Relaxed structures: ScAl2N3

One point defect at a time was put into ScAl2N3: N vacancy (next to 4 Al); N vacancy (next to 1 Al and 3 Sc); Sc interstitial. The perfect cell has 48 atoms. Its lattice was held, and the atoms relaxed.

A neutral N vacancy (next to 4 Al) in ScAl2N3 (P63mc), 48-atom cell, spin-polarized, relaxed in r2SCAN:
{"group": "P3m1", "cell": {"a": 6.465, "c": 15.496}, "sites": [["Al", "1a", 0, 0, 0.1764], ["Al", "1a", 0, 0, 0.8287], ["Al", "1b", "1/3", "2/3", 0.3291], ["Al", "1b", "1/3", "2/3", 0.672], ["Al", "3d", 0.0015, 0.5008, 0.1722], ["Al", "3d", 0.3335, 0.1667, 0.6723], ["Al", "3d", 0.34, 0.17, 0.3271], ["Al", "3d", 0.5001, 0.0002, 0.8287], ["N", "1a", 0, 0, 0.637], ["N", "1a", 0, 0, 0.9501], ["N", "1b", "1/3", "2/3", 0.1368], ["N", "1b", "1/3", "2/3", 0.45], ["N", "1b", "1/3", "2/3", 0.7947], ["N", "3d", 0.0019, 0.5009, 0.2944], ["N", "3d", 0.331, 0.1655, 0.4476], ["N", "3d", 0.3326, 0.1663, 0.1394], ["N", "3d", 0.3334, 0.1667, 0.7947], ["N", "3d", 0.5001, 0.0002, 0.6364], ["N", "3d", 0.5003, 0.0007, 0.9501], ["Sc", "1a", 0, 0, 0.4979], ["Sc", "1b", "1/3", "2/3", 0.9971], ["Sc", "3d", 0.3332, 0.1666, 0.9982], ["Sc", "3d", 0.5002, 0.0004, 0.4972]]}

A neutral N vacancy (next to 4 Al) in ScAl2N3 (P63mc), 48-atom cell, spin-polarized, relaxed in PBEsol:
{"group": "P3m1", "cell": {"a": 6.47, "c": 15.418}, "sites": [["Al", "1a", 0, 0, 0.1755], ["Al", "1a", 0, 0, 0.8287], ["Al", "1b", "1/3", "2/3", 0.3291], ["Al", "1b", "1/3", "2/3", 0.6713], ["Al", "3d", 0.0017, 0.5008, 0.1715], ["Al", "3d", 0.3336, 0.1668, 0.6717], ["Al", "3d", 0.3385, 0.1692, 0.3269], ["Al", "3d", 0.5001, 0.0002, 0.8287], ["N", "1a", 0, 0, 0.6367], ["N", "1a", 0, 0, 0.9511], ["N", "1b", "1/3", "2/3", 0.1363], ["N", "1b", "1/3", "2/3", 0.4511], ["N", "1b", "1/3", "2/3", 0.795], ["N", "3d", 0.0021, 0.5011, 0.2949], ["N", "3d", 0.3307, 0.1653, 0.4484], ["N", "3d", 0.3325, 0.1662, 0.1393], ["N", "3d", 0.3334, 0.1667, 0.795], ["N", "3d", 0.5001, 0.0002, 0.6359], ["N", "3d", 0.5004, 0.0008, 0.951], ["Sc", "1a", 0, 0, 0.498], ["Sc", "1b", "1/3", "2/3", 0.9969], ["Sc", "3d", 0.3333, 0.1666, 0.9981], ["Sc", "3d", 0.5003, 0.0006, 0.4969]]}

A neutral N vacancy (next to 1 Al and 3 Sc) in ScAl2N3 (P63mc), 48-atom cell, spin-polarized, relaxed in r2SCAN:
{"group": "P3m1", "cell": {"a": 6.465, "c": 15.496}, "sites": [["Al", "1a", 0, 0, 0.3301], ["Al", "1a", 0, 0, 0.6666], ["Al", "1c", "2/3", "1/3", 0.1727], ["Al", "1c", "2/3", "1/3", 0.8274], ["Al", "3d", 0.0026, 0.5013, 0.6717], ["Al", "3d", 0.1659, 0.3319, 0.8272], ["Al", "3d", 0.1668, 0.3337, 0.1728], ["Al", "3d", 0.5003, 0.0005, 0.3298], ["N", "1a", 0, 0, 0.138], ["N", "1a", 0, 0, 0.7919], ["N", "1c", "2/3", "1/3", 0.2958], ["N", "1c", "2/3", "1/3", 0.6377], ["N", "1c", "2/3", "1/3", 0.9495], ["N", "3d", 0, 0.5, 0.1374], ["N", "3d", 0.0003, 0.5001, 0.7944], ["N", "3d", 0.1662, 0.3325, 0.9494], ["N", "3d", 0.1673, 0.3346, 0.2962], ["N", "3d", 0.1687, 0.3374, 0.6355], ["N", "3d", 0.5, 0, 0.4521], ["Sc", "1a", 0, 0, 0.9979], ["Sc", "1c", "2/3", "1/3", 0.5011], ["Sc", "3d", 0.0001, 0.5, 0.997], ["Sc", "3d", 0.1606, 0.3212, 0.4966]]}

A neutral N vacancy (next to 1 Al and 3 Sc) in ScAl2N3 (P63mc), 48-atom cell, spin-polarized, relaxed in PBEsol:
{"group": "P3m1", "cell": {"a": 6.47, "c": 15.418}, "sites": [["Al", "1a", 0, 0, 0.3308], ["Al", "1a", 0, 0, 0.6673], ["Al", "1c", "2/3", "1/3", 0.1722], ["Al", "1c", "2/3", "1/3", 0.8271], ["Al", "3d", 0.0021, 0.501, 0.6707], ["Al", "3d", 0.1662, 0.3324, 0.8273], ["Al", "3d", 0.1667, 0.3334, 0.1724], ["Al", "3d", 0.5003, 0.0007, 0.3299], ["N", "1a", 0, 0, 0.1377], ["N", "1a", 0, 0, 0.7927], ["N", "1c", "2/3", "1/3", 0.2962], ["N", "1c", "2/3", "1/3", 0.6373], ["N", "1c", "2/3", "1/3", 0.9503], ["N", "3d", 0, 0.5, 0.1373], ["N", "3d", 0.0004, 0.5002, 0.7945], ["N", "3d", 0.0016, 0.5008, 0.4528], ["N", "3d", 0.1664, 0.3327, 0.9504], ["N", "3d", 0.167, 0.334, 0.2969], ["N", "3d", 0.168, 0.3359, 0.6346], ["Sc", "1a", 0, 0, 0.9978], ["Sc", "1c", "2/3", "1/3", 0.5003], ["Sc", "3d", 0.1615, 0.323, 0.4959], ["Sc", "3d", 0.5, 0, 0.9971]]}

A neutral Sc interstitial in ScAl2N3 (P63mc), 48-atom cell, spin-polarized, relaxed in r2SCAN:
49
Lattice="6.4652 0 0 -3.2326 5.599 0 0 0 15.4961" pbc="T T T"
Sc 3.163 1.906 0.089
Sc -2.576 5.22 0.991
N 0.132 1.709 2.139
N 1.818 4.63 2.139
N 3.326 1.813 2.3
Al 0.026 3.718 2.552
Al 4.955 0.872 2.773
N -1.645 4.683 2.769
Al 1.736 0.993 2.963
Al 3.241 3.599 2.963
N 0.119 3.664 4.542
N 4.933 0.884 4.669
N 1.692 0.97 4.801
N 3.239 3.649 4.801
Al -1.531 4.617 4.959
Al 3.324 1.814 5.226
Al 0.062 1.883 5.178
Al 1.633 4.604 5.178
N -1.527 4.614 6.919
N 0.035 1.892 7.042
N 1.611 4.623 7.042
N 3.303 1.826 7.066
Sc 1.657 0.886 7.613
Sc 3.294 3.721 7.613
Sc 4.904 0.901 7.693
Sc 0.013 3.725 7.795
N 1.61 0.92 9.781
N 4.811 0.955 9.786
N 3.241 3.745 9.781
N -0.008 3.737 10.001
Al -0.02 1.796 10.293
Al 3.205 1.882 10.321
Al 1.667 4.719 10.293
Al -1.672 4.698 10.369
N -0.062 1.789 12.139
N 1.652 4.758 12.139
N 3.159 1.909 12.241
Al 0.084 3.684 12.335
N -1.67 4.697 12.279
Al 4.796 0.964 12.786
Al 1.532 1.068 12.797
Al 3.073 3.738 12.797
N 0.292 3.564 14.154
Sc -1.403 4.543 14.402
N 4.757 0.986 14.689
N 1.531 0.937 14.755
N 3.187 3.805 14.755
Sc -0.112 2.076 15.388
Sc 1.379 4.658 15.388

A neutral Sc interstitial in ScAl2N3 (P63mc), 48-atom cell, spin-polarized, relaxed in PBEsol:
49
Lattice="6.4703 0 0 -3.2352 5.6035 0 0 0 15.4183" pbc="T T T"
Sc 3.144 1.921 0.089
Sc -2.62 5.248 1
N 0.163 1.674 2.111
N 1.867 4.625 2.111
N 3.351 1.801 2.288
Al 0.05 3.707 2.494
Al 4.978 0.861 2.749
N -1.629 4.676 2.75
Al 1.765 0.978 2.951
Al 3.27 3.585 2.951
N 0.139 3.655 4.501
N 4.955 0.875 4.652
N 1.709 0.957 4.796
N 3.261 3.645 4.796
Al -1.51 4.607 4.934
Al 0.077 1.878 5.15
Al 1.647 4.598 5.15
Al 3.347 1.803 5.204
N -1.513 4.609 6.895
N 0.042 1.894 7.02
N 1.616 4.62 7.02
N 3.314 1.822 7.05
Sc 1.666 0.881 7.565
Sc 4.916 0.897 7.65
Sc 3.305 3.72 7.565
Sc 0.02 3.724 7.769
N 1.601 0.926 9.721
N 4.798 0.965 9.73
N 3.234 3.754 9.721
N -0.019 3.746 9.964
Al -0.031 1.796 10.229
Al 1.664 4.732 10.229
Al 3.191 1.893 10.26
Al -1.69 4.711 10.308
N -0.084 1.795 12.079
N 1.638 4.779 12.079
N 3.135 1.926 12.19
Al 0.069 3.696 12.245
N -1.691 4.712 12.227
Al 4.774 0.98 12.724
Al 1.508 1.08 12.747
Al 3.054 3.757 12.747
N 0.283 3.572 14.075
Sc -1.4 4.544 14.324
N 4.731 1.004 14.623
N 1.499 0.918 14.715
N 3.189 3.846 14.715
Sc -0.129 2.079 15.295
Sc 1.37 4.676 15.295
